Crystal record: Hf2TiS2Se4 (P-3m1)

The starting structure is that of HfSe2 (P-3m1), with 1/3 of the Se replaced by S and 1/3 of the Hf replaced by Ti in one ordered arrangement.

VASP relaxed the cell in r2SCAN+rVV10, with PBE PAW potentials (S, Ti_sv, Se, Hf_pv), a 450 eV cutoff, Gaussian smearing of 0.1 eV. That geometry also served for the hybrid HSE06 (VASP). A copy was also relaxed with rev-vdW-DF2 (VASP) and optPBE-vdW (VASP).

Computing times, on virtual CPUs of a shared Intel Xeon server
Method | k-points | One run
r2SCAN+rVV10 (VASP) | 11×11×2 | 5.6 min on 2 CPUs
rev-vdW-DF2 (VASP) | 11×11×2 | 4.5 min on 4 CPUs
optPBE-vdW (VASP) | 11×11×2 | 7.2 min on 2 CPUs
TPSS (VASP) | 11×11×2 | 13 min on 1 CPU
HSE06 (VASP) | 6×6×1 | 7.4 min on 8 CPUs
One run is the wall time to compute the 9-atom cell from scratch, at fixed geometry with those k-points, plus any analysis of its bands, orbitals and charges, which differs between methods.

The formation energy's elemental references include the S8 molecule. optPBE-vdW is a nonlocal van der Waals functional whose exchange was fitted to molecular dimers. optPBE-vdW typically makes a semiconductor's gap 1.0 eV too narrow.

The crystal is trigonal (P-3m1). Its primitive cell in POSCAR format:
Hf2TiS2Se4
1.0
3.6483 0 0
-1.8241 3.1595 0
0 0 18.0841
S Ti Se Hf
2 1 4 2
Direct
0.3333 0.6667 0.0723
0.6667 0.3333 0.9277
0 0 0
0.6667 0.3333 0.2379
0.6667 0.3333 0.5852
0.3333 0.6667 0.4148
0.3333 0.6667 0.7621
0 0 0.3263
0 0 0.6737

Hf has 6 Se at 2.64 to 2.65 Å; Ti has 6 S at 2.48 Å.

Method | Band gap (eV) | Formation energy (eV/atom) | Volume per atom (Å³)
r2SCAN+rVV10 | 0.06 | −1.525 | 23.16
HSE06 | 0.49 | n/a | n/a
rev-vdW-DF2 | 0.00 | −1.351 | 22.71
optPBE-vdW | 0.00 | −1.371 | 24.10

The r2SCAN+rVV10 gap is so narrow that the bands may be crossed or inverted.